Crystal record: CaIn2Se4 (P-42m)

CaIn2Se4 was derived from MgIn2Se4 (R-3m) by relaxing it anew from a structure of space group P-42m, then replacing Mg by Ca.

We optimised the atoms and lattice with plane-wave PBEsol in VASP, keeping the symmetry. For comparison we relaxed it with the hybrid HSE06 (VASP), the machine-learned potential PET-OMat-S and r2SCAN (GPAW).

Computing times, on virtual CPUs of a shared Intel Xeon server
Method | k-points | One run
PBEsol (VASP) | 5×5×5 | not given
r2SCAN (GPAW) | 5×5×5 | 3.8 min on 2 CPUs
mTASK (VASP) | 5×5×5 | not given
B3LYP (VASP) | 3×3×3 | not given
HSE06 (VASP) | 3×3×3 | not given
PET-OMat-S | n/a | under 1 s on 1 CPU
One run is the wall time to compute the 7-atom cell from scratch, at fixed geometry with those k-points, plus any analysis of its bands, orbitals and charges, which differs between methods. Semilocal runs correct the energies, forces and stresses of B3LYP (VASP) and HSE06 (VASP) for a coarse k-mesh, and a single run's time leaves them out.

The HSE06 k-mesh is coarse, which can put its gap about 0.05 eV off.

The crystal is tetragonal (P-42m). Its primitive cell in fractional coordinates:
a, b, c = 5.764, 5.764, 6.651 Å; α, β, γ = 90°, 90°, 90°
Ca 0 0 0
Se 0.2745 0.2745 0.259
Se 0.2745 0.7255 0.741
Se 0.7255 0.7255 0.259
Se 0.7255 0.2745 0.741
In 0.5 0 0.5
In 0 0.5 0.5

Ca has 4 Se at 2.82 Å; In has 4 Se at 2.60 Å.

Property | PBEsol | HSE06 | PET-OMat-S | r2SCAN
Band gap (eV) | 1.05 | 2.07 | n/a | 1.53
Formation energy (eV/atom) | −0.828 | −1.025 | −0.881 | −1.065
Volume per atom (Å³) | 31.57 | 32.74 | 33.28 | 32.39
Bulk modulus (GPa) | 26 | 27 | 25 | 29
Harmonic-mean electron mass (m_e) | 0.180 | 0.213 | n/a | 0.214
Shear modulus (GPa) | 5 | 8 | 5 | 7
Highest TO phonon at Γ (cm⁻¹) | 221 | 226 | 211 | 226

In PBEsol the gap is indirect; the valence edge is mainly Se p; the conduction edge is mainly In s, Se s and Se p. mTASK in the program VASP disagrees on the band gap, giving 2.77 eV.

At 0 K, PBEsol finds no imaginary vibration at the zone centre.